Relaxed structures: In8S11Br

A second Br atom was put on S sites at different distances from the first, in Br-doped In2S3. All runs used one cell of 20 atoms, in which the atoms and the in-plane lattice relaxed.

A sheet of In8S11Br, relaxed in PBEsol:
20
Lattice="-3.9329 6.4354 0 -3.9329 -6.4354 0 0 0 20.2399" pbc="T T F"
S -5.896 1.138 6.556
S -1.97 1.138 6.556
S -3.933 -2.367 7.259
S -3.933 4.089 7.288
In -3.933 -6.387 7.589
In -3.933 0.033 7.582
In -5.907 2.934 8.481
In -1.959 2.934 8.481
S -3.933 -5.023 9.714
S -3.933 1.477 9.678
S -5.863 -1.85 10.578
S -2.003 -1.85 10.578
In -3.933 -0.224 11.596
In -3.933 6.121 11.682
In -5.772 3.113 12.553
In -2.094 3.113 12.553
S -5.903 0.762 13.01
S -1.963 0.762 13.01
S -3.933 4.301 13.68
Br -3.933 -2.351 13.973

A sheet of In8S11Br, relaxed in r2SCAN:
20
Lattice="-3.9898 6.4789 0 -3.9898 -6.4789 0 0 0 20.2399" pbc="T T F"
S -5.984 1.146 6.532
S -1.995 1.146 6.532
S -3.99 -2.373 7.303
S -3.99 4.132 7.29
In -3.99 -6.422 7.531
In -3.99 0.045 7.507
In -5.978 2.953 8.477
In -2.002 2.953 8.477
S -3.99 1.46 9.63
S -3.99 -5.089 9.682
S -5.963 -1.897 10.602
S -2.016 -1.897 10.602
In -3.99 -0.222 11.582
In -3.99 6.169 11.677
In -5.87 3.162 12.629
In -2.11 3.162 12.629
S -5.997 0.79 12.974
S -1.982 0.79 12.974
S -3.99 4.335 13.703
Br -3.99 -2.4 14.063

A sheet of In4S5Br, close pair, relaxed in PBEsol:
20
Lattice="-4.0065 6.5207 0 -3.8585 -6.4294 0 0 0 20.2399" pbc="T T F"
S -2.033 1.132 6.442
S -5.908 1.189 6.368
S -3.887 4.164 7.137
S -3.957 -2.422 7.295
In -0.031 0.041 7.378
In -3.999 0.01 7.456
In -5.849 2.992 8.301
In -2.08 2.852 8.474
S -4.058 1.494 9.488
S -3.884 -5.148 9.57
S -1.87 -1.921 10.392
S -5.67 -2.097 10.713
In -3.769 5.917 11.278
In -3.716 -0.005 11.842
In -5.907 3.199 12.402
S -6.262 0.904 12.906
In -2.112 3.388 13.001
S -4.181 4.575 13.567
Br -3.755 -2.199 14.159
Br -1.999 1.215 14.231

A sheet of In4S5Br, middle pair, relaxed in PBEsol:
20
Lattice="-3.9578 6.5787 0 -3.9578 -6.5787 0 0 0 20.2399" pbc="T T F"
S -5.863 1.324 6.502
S -2.053 1.324 6.502
S -3.958 4.415 7.018
In -3.958 -6.349 7.24
S -3.958 -2.293 7.358
In -3.958 0.128 7.615
In -5.774 3.216 8.396
In -2.142 3.216 8.396
S -3.958 1.571 9.667
Br -3.958 -5.326 9.766
S -6.011 -2 10.646
S -1.904 -2 10.646
In -3.958 -0.288 11.555
In -3.958 6.024 12.014
In -5.812 3.044 12.569
In -2.103 3.044 12.569
S -5.958 0.715 13.093
S -1.958 0.715 13.093
S -3.958 4.137 13.82
Br -3.958 -2.49 13.933

A sheet of In4S5Br, middle pair, relaxed in r2SCAN:
20
Lattice="-4.0011 6.6393 0 -4.0011 -6.6393 0 0 0 20.2399" pbc="T T F"
S -5.942 1.377 6.457
S -2.06 1.377 6.457
S -4.001 4.515 7.024
In -4.001 -6.357 7.185
S -4.001 -2.271 7.416
In -4.001 0.177 7.523
In -5.816 3.284 8.384
In -2.186 3.284 8.384
S -4.001 1.64 9.556
Br -4.001 -5.414 9.733
S -6.116 -2.097 10.692
S -1.887 -2.097 10.692
In -4.001 -0.288 11.488
In -4.001 6.038 12.056
In -5.899 3.045 12.653
In -2.103 3.045 12.653
S -6.048 0.697 13.089
S -1.954 0.697 13.089
S -4.001 4.136 13.857
Br -4.001 -2.546 14.012

A sheet of In4S5Br, far pair, relaxed in PBEsol:
20
Lattice="-3.9688 6.5399 0 -3.9688 -6.5399 0 0 0 20.2399" pbc="T T F"
S -5.97 1.235 6.551
S -1.968 1.235 6.551
S -3.969 -2.349 7.103
S -3.969 4.246 7.22
In -3.969 0.047 7.311
In -3.969 -6.446 7.611
In -5.992 3.121 8.424
In -1.945 3.121 8.424
S -3.969 -5.086 9.693
Br -3.969 1.285 9.755
S -5.861 -1.95 10.556
S -2.077 -1.95 10.556
In -3.969 6.204 11.628
In -3.969 -0.421 12.051
In -5.865 3.153 12.552
In -2.072 3.153 12.552
S -6.076 0.83 13.044
S -1.862 0.83 13.044
S -3.969 4.358 13.588
Br -3.969 -2.56 14.184

A sheet of In2S3, relaxed in PBEsol:
20
Lattice="-3.9164 6.3719 0 -3.9164 -6.3719 0 0 0 20.2399" pbc="T T F"
S -5.875 1.096 6.578
S -1.958 1.096 6.578
S -3.916 -2.402 7.278
S -3.916 3.97 7.278
In -3.916 -0.009 7.6
In -3.916 6.363 7.6
In -5.875 2.87 8.531
In -1.958 2.87 8.531
S -3.916 -4.99 9.704
S -3.916 1.382 9.704
S -5.875 -1.804 10.536
S -1.958 -1.804 10.536
In -3.916 -0.316 11.709
In -3.916 6.056 11.709
In -5.875 3.177 12.639
In -1.958 3.177 12.639
S -5.875 0.784 12.962
S -1.958 0.784 12.962
S -3.916 -2.09 13.662
S -3.916 4.282 13.662
